Relaxed structures from a DFT study of Y on In's site in In2O3 (Ia-3)

They can include metastable forms and reference structures, such as a clean host or a free molecule. Learned potentials proposed many of the starting structures, and made any amorphous part.

A periodic cell (In31O48Y, charge +2), relaxed in DD-RSH-CAM:
80
Lattice="0 0 -10.1568 0 10.1568 0 10.1568 0 0" pbc="T T T"
O 3.726 1.378 -9.248
O 6.499 3.739 -9.187
O 8.785 8.811 -9.171
O 1.392 6.609 -9.134
O 9.104 1.465 -8.859
O 4.036 8.648 -8.888
O 0.968 3.737 -8.827
O 3.723 4.124 -8.755
O 6.06 6.497 -8.809
O 6.384 0.96 -8.729
O 8.8 6.035 -8.743
O 1.016 9.669 -8.158
In 5.089 2.587 -7.974
In 10.047 7.546 -7.873
Y 3.097 -0.001 -7.618
In 7.933 0 -7.618
In 2.203 5.078 -7.618
In 7.259 5.078 -7.618
In 10.046 2.611 -7.364
In 5.09 7.569 -7.262
O 1.017 0.484 -7.08
O 8.8 4.122 -6.493
O 3.723 6.032 -6.481
O 6.384 9.196 -6.508
O 6.06 3.659 -6.427
O 0.968 6.419 -6.409
O 9.104 8.691 -6.378
O 4.037 1.508 -6.349
O 8.786 1.346 -6.066
O 1.392 3.547 -6.103
O 6.499 6.417 -6.049
O 3.726 8.778 -5.988
In 7.63 2.879 -5.079
In 0.006 5.048 -5.061
In 5.114 5.087 -5.07
In 2.621 2.294 -4.955
In 2.564 7.248 -5.048
In 7.596 7.925 -5.049
In 10.072 10.095 -5.04
In 5.108 10.154 -5.019
O 6.521 1.343 -4.109
O 3.71 3.785 -4.068
O 8.758 6.407 -4.089
O 1.408 8.796 -4.072
O 1.01 1.382 -3.864
O 9.216 3.642 -3.744
O 6.461 4.101 -3.666
O 1.369 6.036 -3.662
O 4.139 6.499 -3.735
O 6.089 8.739 -3.724
O 3.765 1.002 -3.615
O 8.822 9.152 -3.615
In 5.138 2.562 -2.862
In 0.017 7.599 -2.863
In 2.216 0 -2.54
In 7.29 -0.001 -2.54
In 2.915 5.078 -2.54
In 7.986 5.078 -2.54
In 0.018 2.557 -2.216
In 5.138 7.595 -2.218
O 8.822 1.004 -1.466
O 3.765 9.155 -1.464
O 6.089 1.417 -1.355
O 1.369 4.12 -1.417
O 6.461 6.055 -1.413
O 4.139 3.658 -1.345
O 9.217 6.514 -1.336
O 1.01 8.774 -1.216
O 1.408 1.36 -1.008
O 8.758 3.75 -0.991
O 3.71 6.371 -1.012
O 6.521 8.813 -0.971
In 5.108 0.002 -0.061
In 2.621 7.863 -0.125
In 10.072 0.061 -0.04
In 7.596 2.231 -0.03
In 2.564 2.908 -0.032
In 0.006 5.109 -0.019
In 5.114 5.069 -0.009
In 7.63 7.277 -0.001

A periodic cell (In31O48Y), relaxed in DD-RSH-CAM:
80
Lattice="0 0 -10.1568 0 10.1568 0 10.1568 0 0" pbc="T T T"
O 3.697 1.363 -9.213
O 6.5 3.729 -9.187
O 1.415 6.41 -9.191
O 8.709 8.804 -9.188
O 4.12 8.681 -8.853
O 9.179 1.411 -8.811
O 0.975 3.653 -8.809
O 6.063 6.478 -8.812
O 1.294 9.15 -8.78
O 6.417 0.967 -8.741
O 3.733 4.109 -8.744
O 8.813 6.042 -8.749
In 5.091 2.555 -7.963
In 10.138 7.607 -7.973
Y 2.87 0 -7.62
In 7.957 -0.001 -7.62
In 2.195 5.077 -7.62
In 7.278 5.078 -7.62
In 10.139 2.548 -7.267
In 5.091 7.6 -7.277
O 1.295 1.005 -6.459
O 8.813 4.113 -6.491
O 3.733 6.047 -6.497
O 6.417 9.188 -6.498
O 4.121 1.473 -6.387
O 6.063 3.677 -6.428
O 0.976 6.502 -6.431
O 9.179 8.744 -6.429
O 8.71 1.352 -6.052
O 6.501 6.426 -6.052
O 1.415 3.746 -6.049
O 3.696 8.793 -6.028
In 5.088 0.011 -5.065
In 10.134 0.016 -5.068
In 2.528 2.217 -5.057
In 7.614 2.892 -5.075
In 0.002 5.086 -5.08
In 5.081 5.079 -5.08
In 2.547 7.269 -5.074
In 7.615 7.966 -5.083
O 6.496 1.352 -4.096
O 3.664 3.741 -4.098
O 8.741 6.428 -4.11
O 1.412 8.815 -4.12
O 3.727 0.979 -3.657
O 0.968 1.42 -3.717
O 9.186 3.666 -3.731
O 6.425 4.108 -3.662
O 1.35 6.053 -3.664
O 4.11 6.492 -3.735
O 6.056 8.743 -3.733
O 8.807 9.186 -3.664
In 5.079 2.541 -2.881
In -0.001 7.617 -2.896
In 2.19 -0.001 -2.542
In 7.271 -0.001 -2.541
In 2.888 5.078 -2.542
In 7.966 5.078 -2.542
In 0 2.539 -2.187
In 5.079 7.614 -2.203
O 8.807 0.97 -1.419
O 6.056 1.412 -1.35
O 1.351 4.102 -1.418
O 6.426 6.048 -1.421
O 9.187 6.489 -1.353
O 0.969 8.736 -1.366
O 3.727 9.176 -1.426
O 4.11 3.663 -1.348
O 1.413 1.34 -0.963
O 8.741 3.727 -0.973
O 3.665 6.415 -0.986
O 6.495 8.803 -0.986
In 7.616 2.189 0.001
In 2.547 2.886 -0.009
In 0.002 5.07 -0.004
In 5.081 5.076 -0.003
In 7.614 7.263 -0.008
In 2.528 7.938 -0.026
In 5.088 10.144 -0.018
In 10.134 10.139 -0.015

A periodic cell (In31O48Y, charge +1, net moment 1 μB), relaxed in DD-RSH-CAM:
80
Lattice="0 0 -10.1568 0 10.1568 0 10.1568 0 0" pbc="T T T"
In 7.62 2.202 -10.149
O 3.701 1.363 -9.21
O 6.491 3.835 -9.157
O 1.356 6.408 -9.197
O 8.728 8.816 -9.202
O 5.909 6.7 -8.941
O 9.181 1.415 -8.803
O 0.964 3.658 -8.8
O 3.73 4.119 -8.758
O 8.678 6.069 -8.765
O 4.172 8.634 -8.838
O 1.311 9.139 -8.789
O 6.428 1.017 -8.738
In 5.077 2.567 -7.951
In 10.125 7.614 -7.971
In 7.955 0.016 -7.615
In 2.183 5.082 -7.62
Y 2.885 10.152 -7.621
In 7.358 4.986 -7.54
In 0.008 2.523 -7.255
In 5.04 7.666 -7.153
O 1.307 0.991 -6.456
O 8.856 4.076 -6.457
O 3.73 6.049 -6.48
O 6.42 9.207 -6.47
O 4.124 1.479 -6.381
O 6.081 3.656 -6.407
O 0.962 6.494 -6.439
O 9.172 8.751 -6.441
O 6.503 6.42 -6.159
O 8.72 1.345 -6.039
O 1.432 3.741 -6.045
O 3.673 8.812 -5.98
In 10.14 0.012 -5.063
In 0.021 5.072 -5.065
In 5.074 5.061 -5.077
In 2.525 7.259 -5.062
In 7.627 7.97 -5.089
In 5.089 0.032 -5.043
In 2.529 2.209 -5.048
In 7.634 2.865 -5.037
O 6.498 1.35 -4.075
O 3.666 3.734 -4.096
O 8.733 6.425 -4.126
O 1.407 8.808 -4.116
O 0.973 1.414 -3.71
O 9.189 3.666 -3.714
O 6.425 4.112 -3.664
O 1.347 6.048 -3.666
O 4.114 6.484 -3.74
O 6.058 8.734 -3.74
O 8.805 9.185 -3.67
O 3.731 0.976 -3.643
In 5.08 2.533 -2.881
In 0.002 7.622 -2.912
In 2.869 5.064 -2.553
In 7.965 5.071 -2.551
In 7.283 0.009 -2.542
In 2.189 10.152 -2.534
In 0 2.53 -2.183
In 5.07 7.62 -2.211
O 8.809 0.976 -1.412
O 4.087 3.635 -1.366
O 1.339 4.095 -1.415
O 6.432 6.056 -1.406
O 9.204 6.476 -1.376
O 0.967 8.729 -1.37
O 3.73 9.169 -1.408
O 6.06 1.427 -1.333
O 1.414 1.338 -0.955
O 8.729 3.731 -0.959
O 3.652 6.401 -0.993
O 6.498 8.823 -1.004
In 5.047 5.019 -0.088
In 7.692 7.327 -0.119
In 2.528 2.881 -0.004
In 10.144 5.055 -0.003
In 2.52 7.93 -0.025
In 5.091 10.155 -0.013
In 10.146 10.15 -0.016
